Relaxed structures: PdCoO2

In PdCoO2, a fraction x of the Co atoms was replaced by Cu. Every composition used one cell of 16 atoms with 4 of these sites, and the atoms and the lattice relaxed.

Pd4Co3CuO8 (R-3m), spin-polarized, relaxed in PBEsol (Quantum ESPRESSO):
{"group": "R-3m", "cell": {"a": 5.673, "c": 17.754}, "sites": [["Co", "9e", 0, 0.5, 0], ["Cu", "3a", 0, 0, 0], ["O", "6c", 0, 0, 0.3872], ["O", "18h", 0.0135, 0.5068, 0.3884], ["Pd", "3b", 0, 0, 0.5], ["Pd", "9d", 0, 0.5, 0.5]]}

Pd2CoCuO4 (P2/m), spin-polarized, relaxed in r2SCAN (VASP):
{"group": "P2/m", "cell": {"a": 5.001, "b": 2.859, "c": 6.193, "beta": 105.83}, "sites": [["Co", "1a", 0, 0, 0], ["Cu", "1e", 0.5, 0.5, 0], ["O", "2m", 0.3767, 0, 0.1691], ["O", "2n", 0.1001, 0.5, 0.8343], ["Pd", "1f", 0, 0.5, 0.5], ["Pd", "1g", 0.5, 0, 0.5]]}

Pd2CoCuO4 (P2/m), spin-polarized, relaxed in PBEsol (Quantum ESPRESSO) (doubtful):
{"group": "P2/m", "cell": {"a": 5.011, "b": 2.833, "c": 6.164, "beta": 105.7}, "sites": [["Co", "1a", 0, 0, 0], ["Cu", "1e", 0.5, 0.5, 0], ["O", "2m", 0.3737, 0, 0.1674], ["O", "2n", 0.0949, 0.5, 0.8335], ["Pd", "1f", 0, 0.5, 0.5], ["Pd", "1g", 0.5, 0, 0.5]]}

PdCuO2 (R-3m), relaxed in PBEsol (Quantum ESPRESSO):
{"group": "R-3m", "cell": {"a": 2.91, "c": 17.901}, "sites": [["Cu", "3a", 0, 0, 0], ["O", "6c", 0, 0, 0.391], ["Pd", "3b", 0, 0, 0.5]]}
